Relaxed structures: TiNiSb

In TiNiSb, every Sb atom was replaced by Si, Ge or Sn. Each began in the structure of TiNiSb, and the atoms and the lattice relaxed within its symmetry.

TiNiSi (F-43m), relaxed in LDA (GPAW):
{"group": "F-43m", "cell": {"a": 5.47}, "sites": [["Ni", "4a", 0, 0, 0], ["Si", "4c", 0.25, 0.25, 0.25], ["Ti", "4d", 0.25, 0.25, 0.75]]}

TiNiGe (F-43m), held on the lattice of TiNiSb, spin-polarized, relaxed in PBEsol (VASP):
{"group": "F-43m", "cell": {"a": 5.874}, "sites": [["Ge", "4c", 0.25, 0.25, 0.25], ["Ni", "4a", 0, 0, 0], ["Ti", "4d", 0.25, 0.25, 0.75]]}

TiNiGe (F-43m), held on the lattice of TiNiSb, spin-polarized, relaxed in LDA (GPAW):
{"group": "F-43m", "cell": {"a": 5.808}, "sites": [["Ge", "4c", 0.25, 0.25, 0.25], ["Ni", "4a", 0, 0, 0], ["Ti", "4d", 0.25, 0.25, 0.75]]}
